Trigonal Rh3Ni from first principles

Rh3Ni was modelled from Co3Ni (R-3m; itself made from Co by substitution) by replacing Co by Rh.

The geometry is from PBEsol (VASP, 450 eV cutoff) under symmetry constraints. Single-point runs followed with r2SCAN+SOC (VASP) and r2SCAN (VASP). Values from the machine-learned potential MACE-MPA-0 follow a separate relaxation.

Computing times, on virtual CPUs of a shared AMD EPYC server
Method | k-points | One run
PBEsol (VASP) | 17×17×17 | not given
r2SCAN+SOC (VASP) | 17×17×17 | not given
TM (VASP) | 17×17×17 | not given
r2SCAN (VASP) | 17×17×17 | not given
MACE-MPA-0 | n/a | under 1 s on 1 CPU
PBEsol+DMFT (w2dynamics) | 14×14×14 | 18 min on 8 CPUs
One run is the wall time to compute the 4-atom cell from scratch, at fixed geometry with those k-points, plus any analysis of its bands, orbitals and charges, which differs between methods. DMFT's k-points and times are for primitive cells, which can have fewer atoms, and one run covers its bands and all the iterations of its loop.

The Fermi velocity is from interpolated bands, which at times puts it 10 to 20% too low. The density of states is a broadened average over interpolated bands, and can be 20% or more from the value at the Fermi level itself. Bulk Rh3Ni was computed with parallel spins. At its relaxed geometry under PBEsol, one antiparallel start ends within 15 meV per magnetic atom, so the true order is left open.

Property | Method and value
Formation energy (eV/atom) | PBEsol gives 0.042, MACE-MPA-0 gives 0.037
Spin moment per atom (μB) | PBEsol gives 0.17, r2SCAN+SOC gives 0.27, r2SCAN gives 0.28
Volume per atom (Å³) | PBEsol gives 12.84, MACE-MPA-0 gives 13.53
Bulk modulus (GPa) | MACE-MPA-0 gives 257
Density of states at E_F (states/eV per atom) | PBEsol gives 1.52, r2SCAN+SOC gives 1.29, r2SCAN gives 1.29
Mean Fermi velocity (10⁵ m/s) | PBEsol gives 3.8, r2SCAN gives 4.3

It has no band gap in PBEsol, and the states at the Fermi level are mainly Rh d and Ni d. RPA@PBEsol in the program VASP has no result, as its orbitals don't keep the cell's spin state. Dynamical mean-field theory (PBEsol+DMFT in w2dynamics; U = 8.5 eV and J = 0.93 eV on Ni d; U = 4.5 eV and J = 0.67 eV on Rh d) describes the paramagnet at 600 K. Such results depend on U and J. The paramagnet is a Fermi liquid. It has a mass enhancement of 1.5 and no large unscreened d moment.

At 0 K, MACE-MPA-0 finds no imaginary vibration in a supercell of 64 atoms. In PBEsol it is unstable against its elements.

The crystal is trigonal (R-3m). Its primitive cell in POSCAR format:
Rh3Ni
1.0
-1.3232 -2.2919 0
-1.3232 2.2919 0
1.3232 -0.764 -8.4689
Rh Ni
3 1
Direct
0.2528 0.5057 0.7585
0.7472 0.4943 0.2415
0.5 0 0.5
0 0 0